Relaxed structures: WPt5

A uniaxial stress strained WPt5 along [1-100]. Positive strain is tensile. Indices refer to the conventional cell of the ordered crystal (P-62m). On the hexagonal axes of the simpler crystal in which W and Pt aren't told apart, [1-100] is of the type <11-20>. The atoms and the rest of the lattice relaxed, so that the only stress is the imposed one.

WPt5 (P-62m), relaxed in OFR2 (VASP):
{"group": "P-62m", "cell": {"a": 4.799, "c": 4.547}, "sites": [["Pt", "2c", "1/3", "2/3", 0], ["Pt", "3g", 0, 0.3276, 0.5], ["W", "1a", 0, 0, 0]]}

WPt5 (P-62m), relaxed in r2SCAN+SOC (our DFT code):
{"group": "P-62m", "cell": {"a": 4.814, "c": 4.557}, "sites": [["Pt", "2c", "1/3", "2/3", 0], ["Pt", "3g", 0, 0.3274, 0.5], ["W", "1a", 0, 0, 0]]}

WPt5 (P-62m), relaxed in HSE06 (our DFT code):
{"group": "P-62m", "cell": {"a": 4.805, "c": 4.532}, "sites": [["Pt", "2c", "1/3", "2/3", 0], ["Pt", "3g", 0, 0.3276, 0.5], ["W", "1a", 0, 0, 0]]}

WPt5 (P-62m), relaxed in optB88-vdW (CP2K):
{"group": "P-62m", "cell": {"a": 4.864, "c": 4.608}, "sites": [["Pt", "2c", "1/3", "2/3", 0], ["Pt", "3g", 0, 0.3269, 0.5], ["W", "1a", 0, 0, 0]]}

WPt5 (P-62m), +1% uniaxial strain along [1-100], relaxed in r2SCAN (our DFT code):
{"group": "Amm2", "cell": {"a": 4.546, "b": 8.423, "c": 4.797}, "sites": [["Pt", "2b", 0.5, 0, 0.3288], ["Pt", "4d", 0, 0.1663, 0.4985], ["Pt", "4e", 0.5, 0.1633, 0.8374], ["W", "2a", 0, 0, 0.9994]]}

WPt5 (P-62m), +1% uniaxial strain along [1-100], relaxed in PBEsol (our DFT code):
{"group": "Amm2", "cell": {"a": 4.524, "b": 8.383, "c": 4.775}, "sites": [["Pt", "2b", 0.5, 0, 0.3293], ["Pt", "4d", 0, 0.1664, 0.4987], ["Pt", "4e", 0.5, 0.1637, 0.837], ["W", "2a", 0, 0, 0.9994]]}

WPt5 (P-62m), +1% uniaxial strain along [1-100], relaxed in OFR2 (VASP):
{"group": "Amm2", "cell": {"a": 4.533, "b": 8.396, "c": 4.782}, "sites": [["Pt", "2b", 0.5, 0, 0.329], ["Pt", "4d", 0, 0.1663, 0.4986], ["Pt", "4e", 0.5, 0.1635, 0.8372], ["W", "2a", 0, 0, 0.9994]]}

WPt5 (P-62m), +1% uniaxial strain along [1-100], relaxed in r2SCAN+SOC (our DFT code):
{"group": "Amm2", "cell": {"a": 4.543, "b": 8.422, "c": 4.796}, "sites": [["Pt", "2b", 0.5, 0, 0.329], ["Pt", "4d", 0, 0.1663, 0.4984], ["Pt", "4e", 0.5, 0.1633, 0.8374], ["W", "2a", 0, 0, 0.9994]]}

WPt5 (P-62m), +1% uniaxial strain along [1-100], relaxed in optB88-vdW (CP2K):
{"group": "Amm2", "cell": {"a": 4.594, "b": 8.509, "c": 4.846}, "sites": [["Pt", "2b", 0.5, 0, 0.3284], ["Pt", "4d", 0, 0.1663, 0.4985], ["Pt", "4e", 0.5, 0.1631, 0.8376], ["W", "2a", 0, 0, 0.9994]]}

WPt5 (P-62m), +2% uniaxial strain along [1-100], relaxed in r2SCAN (our DFT code):
{"group": "Amm2", "cell": {"a": 4.532, "b": 8.506, "c": 4.779}, "sites": [["Pt", "2b", 0.5, 0, 0.3303], ["Pt", "4d", 0, 0.1659, 0.4969], ["Pt", "4e", 0.5, 0.1629, 0.8386], ["W", "2a", 0, 0, 0.9988]]}

WPt5 (P-62m), +2% uniaxial strain along [1-100], relaxed in PBEsol (our DFT code):
{"group": "Amm2", "cell": {"a": 4.51, "b": 8.466, "c": 4.757}, "sites": [["Pt", "2b", 0.5, 0, 0.3307], ["Pt", "4d", 0, 0.166, 0.4973], ["Pt", "4e", 0.5, 0.1634, 0.838], ["W", "2a", 0, 0, 0.9987]]}

WPt5 (P-62m), +2% uniaxial strain along [1-100], relaxed in OFR2 (VASP):
{"group": "Amm2", "cell": {"a": 4.518, "b": 8.479, "c": 4.764}, "sites": [["Pt", "2b", 0.5, 0, 0.3304], ["Pt", "4d", 0, 0.166, 0.4971], ["Pt", "4e", 0.5, 0.1631, 0.8383], ["W", "2a", 0, 0, 0.9987]]}

WPt5 (P-62m), +2% uniaxial strain along [1-100], relaxed in r2SCAN+SOC (our DFT code):
{"group": "Amm2", "cell": {"a": 4.529, "b": 8.506, "c": 4.778}, "sites": [["Pt", "2b", 0.5, 0, 0.3306], ["Pt", "4d", 0, 0.1659, 0.4967], ["Pt", "4e", 0.5, 0.1629, 0.8386], ["W", "2a", 0, 0, 0.9987]]}

WPt5 (P-62m), +2% uniaxial strain along [1-100], relaxed in optB88-vdW (CP2K):
{"group": "Amm2", "cell": {"a": 4.579, "b": 8.593, "c": 4.828}, "sites": [["Pt", "2b", 0.5, 0, 0.3298], ["Pt", "4d", 0, 0.1659, 0.497], ["Pt", "4e", 0.5, 0.1627, 0.8388], ["W", "2a", 0, 0, 0.9987]]}

WPt5 (P-62m), +3% uniaxial strain along [1-100], relaxed in r2SCAN (our DFT code):
{"group": "Amm2", "cell": {"a": 4.518, "b": 8.59, "c": 4.76}, "sites": [["Pt", "2b", 0.5, 0, 0.332], ["Pt", "4d", 0, 0.1655, 0.4952], ["Pt", "4e", 0.5, 0.1626, 0.8398], ["W", "2a", 0, 0, 0.9981]]}

WPt5 (P-62m), +3% uniaxial strain along [1-100], relaxed in PBEsol (our DFT code):
{"group": "Amm2", "cell": {"a": 4.496, "b": 8.549, "c": 4.739}, "sites": [["Pt", "2b", 0.5, 0, 0.3321], ["Pt", "4d", 0, 0.1657, 0.4958], ["Pt", "4e", 0.5, 0.1631, 0.8392], ["W", "2a", 0, 0, 0.998]]}

WPt5 (P-62m), +3% uniaxial strain along [1-100], relaxed in OFR2 (VASP):
{"group": "Amm2", "cell": {"a": 4.504, "b": 8.562, "c": 4.746}, "sites": [["Pt", "2b", 0.5, 0, 0.332], ["Pt", "4d", 0, 0.1656, 0.4956], ["Pt", "4e", 0.5, 0.1628, 0.8394], ["W", "2a", 0, 0, 0.998]]}

WPt5 (P-62m), +3% uniaxial strain along [1-100], relaxed in r2SCAN+SOC (our DFT code):
{"group": "Amm2", "cell": {"a": 4.515, "b": 8.589, "c": 4.759}, "sites": [["Pt", "2b", 0.5, 0, 0.3323], ["Pt", "4d", 0, 0.1655, 0.495], ["Pt", "4e", 0.5, 0.1625, 0.8399], ["W", "2a", 0, 0, 0.998]]}

WPt5 (P-62m), +3% uniaxial strain along [1-100], relaxed in HSE06 (our DFT code):
{"group": "Amm2", "cell": {"a": 4.494, "b": 8.573, "c": 4.743}, "sites": [["Pt", "2b", 0.5, 0, 0.3348], ["Pt", "4d", 0, 0.1651, 0.4926], ["Pt", "4e", 0.5, 0.1625, 0.8408], ["W", "2a", 0, 0, 0.9983]]}

WPt5 (P-62m), +3% uniaxial strain along [1-100], relaxed in optB88-vdW (CP2K):
{"group": "Amm2", "cell": {"a": 4.565, "b": 8.677, "c": 4.81}, "sites": [["Pt", "2b", 0.5, 0, 0.3313], ["Pt", "4d", 0, 0.1655, 0.4954], ["Pt", "4e", 0.5, 0.1624, 0.8399], ["W", "2a", 0, 0, 0.998]]}

WPt5 (P-62m), +3% uniaxial strain along [1-100], other dimensions held, relaxed in r2SCAN (our DFT code):
{"group": "Amm2", "cell": {"a": 4.561, "b": 8.59, "c": 4.815}, "sites": [["Pt", "2b", 0.5, 0, 0.33], ["Pt", "4d", 0, 0.1657, 0.4964], ["Pt", "4e", 0.5, 0.1623, 0.8391], ["W", "2a", 0, 0, 0.999]]}

WPt5 (P-62m), +3% uniaxial strain along [1-100], other dimensions held, relaxed in PBEsol (our DFT code):
{"group": "Amm2", "cell": {"a": 4.538, "b": 8.549, "c": 4.792}, "sites": [["Pt", "2b", 0.5, 0, 0.3302], ["Pt", "4d", 0, 0.1659, 0.497], ["Pt", "4e", 0.5, 0.1629, 0.8385], ["W", "2a", 0, 0, 0.9988]]}

WPt5 (P-62m), +3% uniaxial strain along [1-100], other dimensions held, relaxed in OFR2 (VASP):
{"group": "Amm2", "cell": {"a": 4.547, "b": 8.562, "c": 4.799}, "sites": [["Pt", "2b", 0.5, 0, 0.33], ["Pt", "4d", 0, 0.1658, 0.4968], ["Pt", "4e", 0.5, 0.1626, 0.8388], ["W", "2a", 0, 0, 0.9989]]}

WPt5 (P-62m), +3% uniaxial strain along [1-100], other dimensions held, relaxed in r2SCAN+SOC (our DFT code):
{"group": "Amm2", "cell": {"a": 4.557, "b": 8.589, "c": 4.814}, "sites": [["Pt", "2b", 0.5, 0, 0.3302], ["Pt", "4d", 0, 0.1657, 0.4963], ["Pt", "4e", 0.5, 0.1623, 0.8392], ["W", "2a", 0, 0, 0.9989]]}

WPt5 (P-62m), +3% uniaxial strain along [1-100], other dimensions held, relaxed in optB88-vdW (CP2K):
{"group": "Amm2", "cell": {"a": 4.608, "b": 8.677, "c": 4.864}, "sites": [["Pt", "2b", 0.5, 0, 0.3294], ["Pt", "4d", 0, 0.1658, 0.4965], ["Pt", "4e", 0.5, 0.1621, 0.8393], ["W", "2a", 0, 0, 0.9989]]}
